MoFe2AlN (P4/mmm)

MoFe2AlN was derived from MoFe2GaN (P4/mmm) by replacing Ga by Al.

How was it computed?
r2SCAN: meta-GGA DFT (our DFT code), gave the structure
PBEsol: plane-wave DFT (our DFT code), relaxed for itself
SevenNet-l3i5: machine-learned potential, relaxed for itself

Computing times, on virtual CPUs of a shared AMD EPYC server
Method | k-points | One run
r2SCAN (our DFT code) | 10×10×9 | 96 s on 1 CPU
PBEsol (our DFT code) | 10×10×9 | 42 s on 1 CPU
r2SCAN+SOC (VASP) | 10×10×9 | not given
mBEEF (VASP) | 10×10×9 | not given
r2SCAN+rVV10 (VASP) | 10×10×9 | not given
HSE06 (VASP) | 6×6×5 | not given
SevenNet-l3i5 | n/a | under 1 s on 1 CPU
PBEsol+DMFT (w2dynamics) | 14×14×14 | not given
One run is the wall time to compute the 5-atom cell from scratch, at fixed geometry with those k-points, plus any analysis of its bands, orbitals and charges, which differs between methods. DMFT's k-points and times are for primitive cells, which can have fewer atoms, and one run covers its bands and all the iterations of its loop.

r2SCAN tends to overstate a metal's moments. Bulk MoFe2AlN was computed with parallel spins. At its relaxed geometry under PBEsol, the lower of two antiparallel starts ends about 30 meV per magnetic atom higher, and no other order was tried. That test may not hold for r2SCAN, which finds much larger moments.

Where are the atoms?
Tetragonal, P4/mmm (No. 123), with a = 3.807 Å, c = 4.084 Å
N 1b (0, 0, 1/2)
Fe 2e (0, 1/2, 1/2)
Al 1c (1/2, 1/2, 0)
Mo 1a (0, 0, 0)

What does the calculation predict?
Method | Formation energy (eV/atom) | Spin moment per atom (μB) | Volume per atom (Å³) | Bulk modulus (GPa)
r2SCAN | −0.229 | 0.81 | 11.84 | n/a
PBEsol | −0.349 | 0.74 | 11.49 | 218
SevenNet-l3i5 | −0.252 | n/a | 11.42 | 266

It has no band gap in r2SCAN, and the states at the Fermi level are mainly Fe d and Mo d. The hybrid HSEsol in our DFT code has no result, as its electronic state failed the program's own checks. The hybrid HSE06 in our DFT code has no result, as its electronic state failed the program's own checks. Dynamical mean-field theory (PBEsol+DMFT in w2dynamics; U = 7.2 eV and J = 0.82 eV on Fe d; U = 3.7 eV and J = 0.53 eV on Mo d; a static U of 6 eV on N p) describes the paramagnet at 600 K. Such results depend on U and J, and some true Mott insulators stay metals. The paramagnet is a metal whose quasiparticles are damped, so its mass enhancement is rough. It has a mass enhancement of 3.7 and unscreened d moments of up to 1.5 μB.

What is known of its stability?
At 0 K, r2SCAN finds no imaginary vibration at the zone centre, though SevenNet-l3i5 finds it unstable, with imaginary vibration at the zone centre (down to 178i cm⁻¹).